Monoclinic Li3Cu7 from first principles

This crystal was derived from Au3Cu7 (C2/m) by replacing Au by Li.

How was it computed?
The geometry is from r2SCAN (VASP, 520 eV cutoff) under symmetry constraints. Values from the machine-learned potential PET-MAD-S 1.6 follow a separate relaxation.

Computing times, on virtual CPUs of a shared Intel Xeon server
Method | k-points | One run
r2SCAN (VASP) | 8×6×8 | 5.4 min on 8 CPUs
PET-MAD-S 1.6 | n/a | under 1 s on 1 CPU
One run is the wall time to compute the 10-atom cell from scratch, at fixed geometry with those k-points, plus any analysis of its bands, orbitals and charges, which differs between methods.

The density of states is a broadened average over interpolated bands, and can be 20% or more from the value at the Fermi level itself.

Where are the atoms?
The crystal is monoclinic (C2/m). Its primitive cell in fractional coordinates:
a, b, c = 3.616, 5.084, 6.715 Å; α, β, γ = 98.73°, 105.62°, 90°
Cu 0 0 0
Cu 0.198 0.588 0.3961
Cu 0.802 0.412 0.6039
Cu 0.3978 0.7052 0.7956
Cu 0.6022 0.2948 0.2044
Cu 0.4037 0.2082 0.8074
Cu 0.5963 0.7918 0.1926
Li 0 0.5 0
Li 0.1995 0.0965 0.399
Li 0.8005 0.9035 0.601

What does the calculation predict?
Property | Method and value
Formation energy (eV/atom) | r2SCAN gives −0.007, PET-MAD-S 1.6 gives −0.019
Volume per atom (Å³) | r2SCAN gives 11.74, PET-MAD-S 1.6 gives 11.67
Bulk modulus (GPa) | PET-MAD-S 1.6 gives 91
Density of states at E_F (states/eV per atom) | r2SCAN gives 0.30

It has no band gap in r2SCAN, and the states at the Fermi level are mainly Cu d and Cu p.

What is known of its stability?
At 0 K, PET-MAD-S 1.6 finds no imaginary vibration in a supercell of 80 atoms.